Tetragonal Rb2CuFeF6 from first principles

The starting structure is Materials Project mp-1113487.

VASP relaxed the atoms and the lattice in PBE+U, with PBE PAW potentials (F, Fe_pv, Cu, Rb_sv), a 520 eV cutoff, Gaussian smearing of 0.05 eV, U = 5.3 eV on Fe d and 4×4×3 k-points along the computed cell's own vectors. r2SCAN was run once at that geometry, with no U, from the same starting spins. The spins are collinear and spin–orbit coupling is left out, so no moment has an orbital part. An atom's moment is the part within a sphere round it, so the atoms' moments needn't add up to the cell's. In a test, such moments on V to Ni lay typically 0.2 to 0.4 μB from measured ordered moments. In a test, a search of spin orders like the one below ended with antiparallel spins for three in four known antiferromagnets, and with parallel ones for seven in eight ferromagnets.

Computing times, on virtual CPUs of a shared server
Method | k-points | Work | Runs | Total CPU time
PBE+U (VASP) | 4×4×3 | 1 cell of 20 atoms, relaxed | 15 | 8.7 h
r2SCAN (VASP) | 4×4×3 | 1 cell of 20 atoms, fixed geometry | 1 | 58 min
A total includes any relaxation, mostly from another method's geometry, and further runs for band edges, spin states, other properties or references, whose cells and meshes can differ.

The PBE+U formation energy is against the pure elements, each relaxed by the same method but with no U on Fe. It includes the fitted corrections of Wang et al. (2021) that the Materials Project uses: −0.462 eV for each F and −2.256 eV for each Fe. In a test on known compounds, such values lay typically 0.05 eV per atom from measured enthalpies, and over 0.18 in one case of ten. It doesn't show whether the crystal is stable against other compounds.

The crystal is tetragonal (I4/mmm). Its 20-atom cell in JSON:
{"lattice_angstrom": [[0.0, 4.4956, 4.4956], [0.0, -4.4956, 4.4956], [7.9406, 0.0, 0.0]], "species": ["F", "F", "F", "F", "F", "F", "F", "F", "F", "F", "F", "F", "Fe", "Fe", "Cu", "Cu", "Rb", "Rb", "Rb", "Rb"], "fractional": [[0.7178, 0.7178, 0.5], [0.0, 0.0, 0.7444], [0.2822, 0.2822, 0.5], [0.7178, 0.2822, 0.5], [0.2822, 0.7178, 0.5], [0.0, 0.0, 0.2556], [0.2178, 0.2178, 0.0], [0.5, 0.5, 0.2444], [0.7822, 0.7822, 0.0], [0.2178, 0.7822, 0.0], [0.7822, 0.2178, 0.0], [0.5, 0.5, 0.7556], [0.0, 0.0, 0.0], [0.5, 0.5, 0.5], [0.0, 0.0, 0.5], [0.5, 0.5, 0.0], [0.5, 0.0, 0.25], [0.5, 0.0, 0.75], [0.0, 0.5, 0.75], [0.0, 0.5, 0.25]]}

Spin moments in μB, in the same order of atoms:
PBE+U: −0.08 0.05 −0.08 −0.08 −0.08 0.05 0.08 −0.05 0.08 0.08 0.08 −0.05 4.34 −4.34 −0.01 0.01 0.00 0.00 0.00 0.00
r2SCAN: −0.10 0.07 −0.10 −0.10 −0.10 0.07 0.10 −0.07 0.10 0.10 0.10 −0.07 4.19 −4.19 0.03 −0.03 0.00 0.00 0.00 0.00

Net spin moment of the 20-atom cell: PBE+U gives 0.00 μB, r2SCAN gives 0.00 μB
Formation energy: PBE+U gives −2.568 eV/atom
Volume: PBE+U gives 16.05 Å³ per atom

In PBE+U the state given has antiparallel spins that cancel, and a gap at the computed k-points. Its spins started with sizes of 5 μB on Fe. The cell was doubled to hold this order. The crystal was first relaxed from a start with parallel spins, and two other patterns of signs were then tried at that geometry. The lower lay 14 meV per atom of Fe below the first state, so it was relaxed in its turn and is the one given. The first had parallel spins, with a net moment of 10.00 μB for this cell. An order that wasn't tried may lie lower. The relaxation kept the symmetry of the atoms and their starting spins. Any distortions of under 0.02 Å were then averaged out. The crystal started in the space group Fm-3m and ended in I4/mmm. That change may belong to this one state at 0 K, and need not be seen in a sample.